Orthorhombic PbGeSi4 from first principles

This crystal was modelled from SnGeSi4 (Imm2; itself made from Si by substitution) by replacing Sn by Pb.

How was it computed?
The geometry is from PBEsol (VASP, 520 eV cutoff) under symmetry constraints. Single-point runs followed with r2SCAN (GPAW). Values from the machine-learned potential PET-MAD-S 1.6 follow a separate relaxation.

Computing times, on virtual CPUs of a shared server
Method | k-points | One run
PBEsol (VASP) | 6×6×6 | not given
r2SCAN (GPAW) | 6×6×6 | 16 min on 2 CPUs
PET-MAD-S 1.6 | n/a | under 1 s on 1 CPU
One run is the wall time to compute the 6-atom cell from scratch, at fixed geometry with those k-points, plus any analysis of its bands, orbitals and charges, which differs between methods.

Spin-orbit coupling is left out of the properties listed below, though the crystal holds Pb.

What does the calculation predict?
Property | PBEsol | PET-MAD-S 1.6 | r2SCAN
Band gap (eV) | 0.00 | n/a | 0.21
Formation energy (eV/atom) | 0.218 | 0.213 | n/a
Volume per atom (Å³) | 23.18 | 23.65 | n/a
Bulk modulus (GPa) | n/a | 69 | n/a
Highest TO phonon at Γ (cm⁻¹) | 451 | 467 | n/a

It has no band gap in PBEsol.

What is known of its stability?
At 0 K, PBEsol finds no imaginary vibration at the zone centre. In PBEsol it is unstable against its elements.

Where are the atoms?
data_PbGeSi4
_symmetry_space_group_name_H-M 'Imm2'
_symmetry_Int_Tables_number 44
_cell_length_a 4.021
_cell_length_b 4.026
_cell_length_c 17.182
_cell_angle_alpha 90
_cell_angle_beta 90
_cell_angle_gamma 90
loop_
_atom_site_label
_atom_site_fract_x
_atom_site_fract_y
_atom_site_fract_z
Si1 0 0.5 0.2618
Si2 0.5 0 0.419
Si3 0.5 0 0.0691
Si4 0 0 0.4946
Ge1 0 0 0.8398
Pb1 0 0 0.1657